Relaxed structures: InAl2Sb3

A uniaxial stress strained InAl2Sb3 along [0001]. Positive strain is tensile. Indices refer to the conventional cell of the ordered crystal (P3m1). On the cubic axes of the simpler crystal in which Al and In aren't told apart, [0001] is of the type <111>. The atoms and the rest of the lattice relaxed, so that the only stress is the imposed one.

InAl2Sb3 (P3m1), relaxed in PBE+D3 (CP2K):
{"group": "P3m1", "cell": {"a": 4.48, "c": 10.97}, "sites": [["Al", "1a", 0, 0, 0.9944], ["Al", "1c", "2/3", "1/3", 0.6716], ["In", "1b", "1/3", "2/3", 0.3347], ["Sb", "1a", 0, 0, 0.2381], ["Sb", "1b", "1/3", "2/3", 0.5943], ["Sb", "1c", "2/3", "1/3", 0.917]]}

InAl2Sb3 (P3m1), -0.5% uniaxial strain along [0001], relaxed in PBEsol (VASP):
{"group": "P3m1", "cell": {"a": 4.45, "c": 10.818}, "sites": [["Al", "1a", 0, 0, 0.9942], ["Al", "1c", "2/3", "1/3", 0.6705], ["In", "1b", "1/3", "2/3", 0.3346], ["Sb", "1a", 0, 0, 0.2393], ["Sb", "1b", "1/3", "2/3", 0.5941], ["Sb", "1c", "2/3", "1/3", 0.9173]]}

InAl2Sb3 (P3m1), -0.5% uniaxial strain along [0001], relaxed in PBE+D3 (CP2K):
{"group": "P3m1", "cell": {"a": 4.485, "c": 10.915}, "sites": [["Al", "1a", 0, 0, 0.9941], ["Al", "1c", "2/3", "1/3", 0.6713], ["In", "1b", "1/3", "2/3", 0.3344], ["Sb", "1a", 0, 0, 0.2383], ["Sb", "1b", "1/3", "2/3", 0.5946], ["Sb", "1c", "2/3", "1/3", 0.9173]]}

InAl2Sb3 (P3m1), +0.5% uniaxial strain along [0001], relaxed in PBEsol (VASP):
{"group": "P3m1", "cell": {"a": 4.44, "c": 10.927}, "sites": [["Al", "1a", 0, 0, 0.9949], ["Al", "1c", "2/3", "1/3", 0.6711], ["In", "1b", "1/3", "2/3", 0.3352], ["Sb", "1a", 0, 0, 0.2387], ["Sb", "1b", "1/3", "2/3", 0.5934], ["Sb", "1c", "2/3", "1/3", 0.9166]]}

InAl2Sb3 (P3m1), +0.5% uniaxial strain along [0001], relaxed in PBE+D3 (CP2K):
{"group": "P3m1", "cell": {"a": 4.476, "c": 11.025}, "sites": [["Al", "1a", 0, 0, 0.9947], ["Al", "1c", "2/3", "1/3", 0.6719], ["In", "1b", "1/3", "2/3", 0.335], ["Sb", "1a", 0, 0, 0.2378], ["Sb", "1b", "1/3", "2/3", 0.594], ["Sb", "1c", "2/3", "1/3", 0.9167]]}

InAl2Sb3 (P3m1), +1% uniaxial strain along [0001], relaxed in PBEsol (VASP):
{"group": "P3m1", "cell": {"a": 4.436, "c": 10.982}, "sites": [["Al", "1a", 0, 0, 0.9952], ["Al", "1c", "2/3", "1/3", 0.6714], ["In", "1b", "1/3", "2/3", 0.3355], ["Sb", "1a", 0, 0, 0.2385], ["Sb", "1b", "1/3", "2/3", 0.5931], ["Sb", "1c", "2/3", "1/3", 0.9163]]}

InAl2Sb3 (P3m1), +1% uniaxial strain along [0001], relaxed in PBE+D3 (CP2K):
{"group": "P3m1", "cell": {"a": 4.471, "c": 11.079}, "sites": [["Al", "1a", 0, 0, 0.995], ["Al", "1c", "2/3", "1/3", 0.6722], ["In", "1b", "1/3", "2/3", 0.3353], ["Sb", "1a", 0, 0, 0.2375], ["Sb", "1b", "1/3", "2/3", 0.5937], ["Sb", "1c", "2/3", "1/3", 0.9164]]}

InAl2Sb3 (P3m1), +1% uniaxial strain along [0001], other dimensions held, relaxed in PBEsol (VASP):
{"group": "P3m1", "cell": {"a": 4.445, "c": 10.982}, "sites": [["Al", "1a", 0, 0, 0.9952], ["Al", "1c", "2/3", "1/3", 0.6713], ["In", "1b", "1/3", "2/3", 0.3354], ["Sb", "1a", 0, 0, 0.2386], ["Sb", "1b", "1/3", "2/3", 0.5931], ["Sb", "1c", "2/3", "1/3", 0.9164]]}

InAl2Sb3 (P3m1), +1% uniaxial strain along [0001], other dimensions held, relaxed in PBE+D3 (CP2K):
{"group": "P3m1", "cell": {"a": 4.481, "c": 11.079}, "sites": [["Al", "1a", 0, 0, 0.995], ["Al", "1c", "2/3", "1/3", 0.6721], ["In", "1b", "1/3", "2/3", 0.3351], ["Sb", "1a", 0, 0, 0.2376], ["Sb", "1b", "1/3", "2/3", 0.5937], ["Sb", "1c", "2/3", "1/3", 0.9165]]}
